Relaxed structures: Hf5NiSb3

One point defect at a time was put into Hf5NiSb3: Ni vacancy; N interstitial. The perfect cell has 36 atoms. Its lattice was held, and the atoms relaxed.

Hf5NiSb3 (P63/mcm), relaxed in r2SCAN:
{"group": "P6_3/mcm", "cell": {"a": 8.531, "c": 5.699}, "sites": [["Hf", "4d", "1/3", "2/3", 0], ["Hf", "6g", 0, 0.2554, 0.75], ["Ni", "2b", 0, 0, 0], ["Sb", "6g", 0, 0.3891, 0.25]]}

Hf5NiSb3 (P63/mcm), relaxed in PBEsol:
{"group": "P6_3/mcm", "cell": {"a": 8.465, "c": 5.659}, "sites": [["Hf", "4d", "1/3", "2/3", 0], ["Hf", "6g", 0, 0.2569, 0.25], ["Ni", "2b", 0, 0, 0], ["Sb", "6g", 0, 0.3888, 0.75]]}

A neutral Ni vacancy in Hf5NiSb3 (P63/mcm), 36-atom cell, relaxed in r2SCAN:
{"group": "P-31m", "cell": {"a": 8.531, "c": 11.398}, "sites": [["Hf", "2c", "1/3", "2/3", 0], ["Hf", "2d", "1/3", "2/3", 0.5], ["Hf", "4h", "1/3", "2/3", 0.2492], ["Hf", "6k", 0, 0.2421, 0.1261], ["Hf", "6k", 0, 0.2571, 0.6233], ["Ni", "1b", 0, 0, 0.5], ["Ni", "2e", 0, 0, 0.2621], ["Sb", "6k", 0, 0.3888, 0.3738], ["Sb", "6k", 0, 0.3915, 0.8751]]}

A neutral Ni vacancy in Hf5NiSb3 (P63/mcm), 36-atom cell, relaxed in PBEsol:
{"group": "P-31m", "cell": {"a": 8.465, "c": 11.318}, "sites": [["Hf", "2c", "1/3", "2/3", 0], ["Hf", "2d", "1/3", "2/3", 0.5], ["Hf", "4h", "1/3", "2/3", 0.2494], ["Hf", "6k", 0, 0.2423, 0.1247], ["Hf", "6k", 0, 0.2591, 0.6235], ["Ni", "1b", 0, 0, 0.5], ["Ni", "2e", 0, 0, 0.2626], ["Sb", "6k", 0, 0.3879, 0.3734], ["Sb", "6k", 0, 0.392, 0.8749]]}

A neutral N interstitial in Hf5NiSb3 (P63/mcm), 36-atom cell, relaxed in r2SCAN:
{"group": "P-62m", "cell": {"a": 8.531, "c": 11.398}, "sites": [["Hf", "3f", 0, 0.7464, 0], ["Hf", "3g", 0, 0.7464, 0.5], ["Hf", "4h", "1/3", "2/3", 0.1257], ["Hf", "4h", "1/3", "2/3", 0.3741], ["Hf", "6i", 0, 0.2651, 0.2576], ["N", "1a", 0, 0, 0], ["Ni", "2e", 0, 0, 0.159], ["Ni", "2e", 0, 0, 0.3799], ["Sb", "3f", 0, 0.3944, 0], ["Sb", "3g", 0, 0.3939, 0.5], ["Sb", "6i", 0, 0.6159, 0.2485]]}

A neutral N interstitial in Hf5NiSb3 (P63/mcm), 36-atom cell, relaxed in PBEsol:
{"group": "P-62m", "cell": {"a": 8.465, "c": 11.318}, "sites": [["Hf", "3f", 0, 0.7462, 0], ["Hf", "3g", 0, 0.7445, 0.5], ["Hf", "4h", "1/3", "2/3", 0.1256], ["Hf", "4h", "1/3", "2/3", 0.3741], ["Hf", "6i", 0, 0.2668, 0.2573], ["N", "1a", 0, 0, 0], ["Ni", "2e", 0, 0, 0.1597], ["Ni", "2e", 0, 0, 0.3802], ["Sb", "3f", 0, 0.3939, 0], ["Sb", "3g", 0, 0.3932, 0.5], ["Sb", "6i", 0, 0.6165, 0.2485]]}
